Relaxed structures: AgCu3O2

In AgCu3O2, one Ag atom in 4 was replaced by Li or Hg. All runs used one cell of 24 atoms, in which the atoms and the lattice relaxed.

Li substituting for Ag in AgCu3O2 (R-3m), 1 in 4, relaxed in PBE (Quantum ESPRESSO) (doubtful):
{"group": "R-3m", "cell": {"a": 11.707, "c": 8.646}, "sites": [["Ag", "9e", 0, 0.5, 0], ["Cu", "18f", 0, 0.2598, 0], ["Cu", "18h", 0.0815, 0.163, 0.6931], ["Li", "3a", 0, 0, 0], ["O", "6c", 0, 0, 0.2111], ["O", "18h", 0.0089, 0.5045, 0.261]]}

Hg substituting for Ag in AgCu3O2 (R-3m), 1 in 4, relaxed in PBE (Quantum ESPRESSO) (doubtful):
{"group": "R-3m", "cell": {"a": 11.439, "c": 9.622}, "sites": [["Ag", "9e", 0, 0.5, 0], ["Cu", "18f", 0, 0.2459, 0], ["Cu", "18h", 0.084, 0.168, 0.6415], ["Hg", "3a", 0, 0, 0], ["O", "6c", 0, 0, 0.2794], ["O", "18h", 0.0075, 0.5038, 0.7616]]}
